Relaxed structures: InGaPAs

In InGaPAs, one As atom in 8 was replaced by Se or Sb. All runs used one cell of 32 atoms, in which the atoms and the lattice relaxed.

InGaPAs (P2221), relaxed in r2SCAN (our DFT code):
{"group": "P222_1", "cell": {"a": 5.767, "b": 5.818, "c": 5.762}, "sites": [["As", "2d", 0.5, 0.2708, 0.75], ["Ga", "2b", 0.2406, 0.5, 0], ["In", "2a", 0.2428, 0, 0.5], ["P", "2c", 0, 0.2707, 0.25]]}

InGaPAs (P2221), relaxed in vdW-DF2 (VASP):
{"group": "P222_1", "cell": {"a": 6.01, "b": 6.048, "c": 5.992}, "sites": [["As", "2d", 0.5, 0.2697, 0.75], ["Ga", "2b", 0.2389, 0.5, 0], ["In", "2a", 0.2425, 0, 0.5], ["P", "2c", 0, 0.2691, 0.25]]}

InGaPAs (P2221), relaxed in r2SCAN+rVV10 (our DFT code):
{"group": "P222_1", "cell": {"a": 5.746, "b": 5.798, "c": 5.741}, "sites": [["As", "2d", 0.5, 0.271, 0.75], ["Ga", "2b", 0.2406, 0.5, 0], ["In", "2a", 0.2428, 0, 0.5], ["P", "2c", 0, 0.2708, 0.25]]}

Se substituting for As in InGaPAs (P2221), 1 in 8, relaxed in r2SCAN (our DFT code):
32
Lattice="-5.8197 -5.782 -5.7625 5.8197 5.8315 -5.812 5.8197 -5.782 -5.7625" pbc="T T T"
In 5.818 -4.329 -15.892
Ga 2.917 -4.35 -13.011
P 4.255 -5.737 -11.566
As 1.569 -2.87 -11.561
As 7.394 -2.845 -11.568
P 4.23 0.05 -11.57
As 1.574 -8.669 -11.532
Ga 2.865 -7.081 -10.164
In 5.877 1.398 -10.18
In -0.001 -4.354 -10.099
In 5.825 -4.342 -10.11
Ga 2.913 -1.361 -10.122
Ga 8.737 -1.357 -10.12
As -1.583 -2.866 -8.668
As 4.238 -2.866 -8.668
P 1.569 0.032 -8.691
P 7.394 0.028 -8.668
As -1.584 -8.673 -8.644
P 1.569 -5.764 -8.646
In -0.002 -7.186 -7.208
Ga -2.902 -4.376 -7.217
Ga 2.913 -4.372 -7.215
In -0.001 -1.378 -7.238
In 5.825 -1.39 -7.227
Ga 2.865 1.349 -7.173
P 4.23 -5.782 -5.767
As 1.569 -2.862 -5.776
P 4.255 0.004 -5.771
Ga 2.917 -1.383 -4.325
Se -1.582 -2.891 -2.881
P 1.574 0.021 -2.907
In 0.057 -1.348 -1.395

Se substituting for As in InGaPAs (P2221), 1 in 8, relaxed in PBEsol (our DFT code):
32
Lattice="-5.7977 -5.7649 -5.7441 5.7977 5.8134 -5.7927 5.7977 -5.7649 -5.7441" pbc="T T T"
In 5.794 -4.319 -15.841
Ga 2.907 -4.342 -12.968
As 1.568 -8.646 -11.495
P 4.243 -5.721 -11.527
As 1.564 -2.864 -11.523
As 7.365 -2.835 -11.53
P 4.216 0.049 -11.532
Ga 2.856 -7.063 -10.128
In 0 -4.343 -10.066
In 5.804 -4.33 -10.078
Ga 2.902 -1.355 -10.089
Ga 8.704 -1.349 -10.087
In 5.853 1.395 -10.145
P 1.56 0.031 -8.665
As -1.579 -8.647 -8.616
P 1.56 -5.748 -8.616
As -1.578 -2.858 -8.64
As 4.221 -2.858 -8.64
P 7.364 0.027 -8.638
In -0.003 -7.163 -7.184
Ga -2.891 -4.367 -7.194
Ga 2.902 -4.362 -7.192
In 0 -1.373 -7.215
In 5.804 -1.386 -7.203
Ga 2.856 1.347 -7.153
As 1.564 -2.852 -5.758
P 4.243 0.005 -5.753
P 4.216 -5.765 -5.749
Ga 2.907 -1.374 -4.313
Se -1.578 -2.882 -2.872
P 1.566 0.021 -2.898
In 0.056 -1.346 -1.392

Se substituting for As in InGaPAs (P2221), 1 in 8, relaxed in vdW-DF2 (VASP):
32
Lattice="-6.0525 -6.0193 -5.9978 6.0525 6.0687 -6.0473 6.0525 -6.0193 -5.9978" pbc="T T T"
In 6.051 -4.507 -16.537
Ga 3.032 -4.538 -13.543
As 1.629 -9.027 -12.006
P 4.434 -5.974 -12.037
As 1.63 -2.989 -12.03
As 7.681 -2.963 -12.035
P 4.412 0.049 -12.041
Ga 2.974 -7.365 -10.58
In 6.11 1.455 -10.595
In -0.005 -4.532 -10.515
In 6.055 -4.525 -10.52
Ga 3.033 -1.406 -10.53
Ga 9.09 -1.405 -10.532
As -1.64 -9.029 -8.997
P 1.621 -5.999 -9
As -1.638 -2.985 -9.021
As 4.416 -2.985 -9.021
P 1.621 0.03 -9.043
P 7.68 0.029 -9.021
In -0.002 -7.482 -7.504
Ga -3.015 -4.565 -7.511
Ga 3.033 -4.564 -7.513
In -0.005 -1.438 -7.528
In 6.055 -1.445 -7.523
Ga 2.974 1.395 -7.463
P 4.412 -6.019 -6.002
As 1.63 -2.981 -6.013
P 4.434 0.004 -6.006
Ga 3.032 -1.432 -4.5
Se -1.635 -3.01 -2.999
P 1.628 0.02 -3.024
In 0.058 -1.406 -1.451

Se substituting for As in InGaPAs (P2221), 1 in 8, relaxed in r2SCAN+rVV10 (our DFT code):
32
Lattice="-5.796 -5.7604 -5.74 5.796 5.8113 -5.791 5.796 -5.7604 -5.74" pbc="T T T"
In 5.794 -4.311 -15.831
Ga 2.907 -4.333 -12.962
As 1.57 -8.637 -11.486
P 4.238 -5.714 -11.522
As 1.563 -2.859 -11.518
As 7.366 -2.833 -11.525
P 4.212 0.051 -11.526
Ga 2.857 -7.054 -10.124
In -0.001 -4.338 -10.059
In 5.802 -4.324 -10.072
Ga 2.9 -1.355 -10.084
Ga 8.701 -1.349 -10.082
In 5.851 1.395 -10.14
P 1.564 0.033 -8.659
As -1.58 -8.641 -8.61
P 1.564 -5.743 -8.612
As -1.58 -2.855 -8.635
As 4.218 -2.855 -8.635
P 7.364 0.03 -8.634
In -0.002 -7.159 -7.18
Ga -2.891 -4.36 -7.189
Ga 2.9 -4.355 -7.187
In -0.001 -1.372 -7.211
In 5.802 -1.386 -7.199
Ga 2.857 1.345 -7.147
As 1.563 -2.85 -5.753
P 4.212 -5.761 -5.744
P 4.238 0.004 -5.749
Ga 2.907 -1.376 -4.309
Se -1.579 -2.88 -2.87
P 1.568 0.021 -2.897
In 0.055 -1.344 -1.391

Sb substituting for As in InGaPAs (P2221), 1 in 8, relaxed in r2SCAN (our DFT code):
32
Lattice="-5.8459 -5.7936 -5.787 5.8459 5.8001 -5.7936 5.8459 -5.7936 -5.787" pbc="T T T"
In 5.851 -4.369 -15.907
Ga 2.925 -4.38 -13.042
As 1.562 -8.685 -11.596
P 4.259 -5.762 -11.603
As 1.599 -2.895 -11.561
As 7.408 -2.896 -11.559
P 4.262 -0.017 -11.601
Ga 2.858 -7.107 -10.201
In 5.921 1.335 -10.205
In -0.016 -4.37 -10.134
In 5.834 -4.384 -10.118
Ga 2.931 -1.396 -10.124
Ga 8.781 -1.399 -10.13
As -1.582 -8.69 -8.681
P 1.559 -5.765 -8.688
As -1.584 -2.893 -8.684
As 4.262 -2.893 -8.684
P 1.559 -0.022 -8.68
P 7.449 -0.019 -8.684
In 0.005 -7.211 -7.248
Ga -2.911 -4.388 -7.238
Ga 2.931 -4.391 -7.244
In -0.016 -1.417 -7.233
In 5.834 -1.403 -7.249
Ga 2.858 1.32 -7.166
P 4.262 -5.77 -5.766
As 1.599 -2.892 -5.807
P 4.259 -0.025 -5.764
Ga 2.925 -1.407 -4.326
Sb -1.573 -2.897 -2.894
P 1.603 0.025 -2.896
In 0.075 -1.328 -1.375

Sb substituting for As in InGaPAs (P2221), 1 in 8, relaxed in PBEsol (our DFT code):
32
Lattice="-5.8209 -5.7768 -5.7692 5.8209 5.7835 -5.7759 5.8209 -5.7768 -5.7692" pbc="T T T"
In 5.827 -4.357 -15.858
Ga 2.912 -4.371 -13.002
As 1.557 -8.66 -11.559
P 4.244 -5.745 -11.567
P 4.246 -0.017 -11.566
As 1.593 -2.887 -11.526
As 7.378 -2.887 -11.524
Ga 2.846 -7.082 -10.17
In 5.895 1.331 -10.174
In -0.017 -4.357 -10.103
In 5.809 -4.371 -10.087
Ga 2.919 -1.388 -10.093
Ga 8.744 -1.392 -10.1
As -1.575 -8.665 -8.654
P 1.55 -5.748 -8.66
As -1.578 -2.885 -8.657
As 4.243 -2.885 -8.657
P 1.55 -0.022 -8.654
P 7.414 -0.019 -8.657
In 0.006 -7.19 -7.225
Ga -2.898 -4.379 -7.215
Ga 2.919 -4.382 -7.221
In -0.017 -1.413 -7.211
In 5.809 -1.399 -7.227
Ga 2.846 1.312 -7.144
As 1.593 -2.883 -5.788
P 4.246 -5.753 -5.749
P 4.244 -0.025 -5.747
Ga 2.912 -1.399 -4.312
Sb -1.569 -2.888 -2.885
P 1.593 0.026 -2.888
In 0.074 -1.324 -1.372

Sb substituting for As in InGaPAs (P2221), 1 in 8, relaxed in vdW-DF2 (VASP):
32
Lattice="-6.074 -6.0365 -6.0152 6.074 6.043 -6.0217 6.074 -6.0365 -6.0152" pbc="T T T"
In 6.078 -4.555 -16.535
Ga 3.041 -4.577 -13.554
P 4.433 -6.006 -12.057
P 4.44 -0.016 -12.056
As 1.62 -9.048 -12.048
As 1.652 -3.015 -12.02
As 7.694 -3.019 -12.019
Ga 2.976 -7.397 -10.596
In 6.148 1.394 -10.6
In -0.016 -4.555 -10.533
In 6.064 -4.565 -10.52
Ga 3.044 -1.447 -10.524
Ga 9.124 -1.448 -10.528
As -1.639 -9.055 -9.023
P 1.61 -6.008 -9.031
As -1.64 -3.015 -9.026
As 4.434 -3.015 -9.026
P 1.61 -0.022 -9.021
P 7.728 -0.019 -9.028
In 0.004 -7.512 -7.532
Ga -3.024 -4.582 -7.524
Ga 3.044 -4.583 -7.528
In -0.016 -1.475 -7.519
In 6.064 -1.465 -7.532
Ga 2.976 1.367 -7.456
P 4.44 -6.014 -5.996
As 1.652 -3.015 -6.032
P 4.433 -0.024 -5.995
Ga 3.041 -1.453 -4.498
Sb -1.631 -3.018 -3.008
P 1.654 0.026 -3.008
In 0.074 -1.387 -1.437

Sb substituting for As in InGaPAs (P2221), 1 in 8, relaxed in r2SCAN+rVV10 (our DFT code):
32
Lattice="-5.8253 -5.7714 -5.7646 5.8253 5.7784 -5.7716 5.8253 -5.7714 -5.7646" pbc="T T T"
In 5.831 -4.352 -15.845
Ga 2.914 -4.363 -12.992
As 1.557 -8.652 -11.551
P 4.243 -5.739 -11.559
P 4.246 -0.017 -11.557
As 1.595 -2.884 -11.516
As 7.382 -2.884 -11.514
Ga 2.848 -7.079 -10.162
In 5.901 1.329 -10.167
In -0.017 -4.352 -10.096
In 5.813 -4.367 -10.079
Ga 2.921 -1.39 -10.085
Ga 8.751 -1.394 -10.091
P 1.554 -5.743 -8.654
As -1.579 -2.882 -8.65
As 4.247 -2.882 -8.65
P 7.423 -0.019 -8.65
As -1.577 -8.657 -8.647
P 1.554 -0.022 -8.647
In 0.006 -7.184 -7.22
Ga -2.9 -4.371 -7.209
Ga 2.921 -4.374 -7.216
In -0.017 -1.412 -7.205
In 5.813 -1.397 -7.222
Ga 2.848 1.315 -7.138
As 1.595 -2.88 -5.785
P 4.246 -5.748 -5.743
P 4.243 -0.025 -5.742
Ga 2.914 -1.402 -4.308
Sb -1.568 -2.886 -2.882
P 1.598 0.026 -2.886
In 0.075 -1.322 -1.369
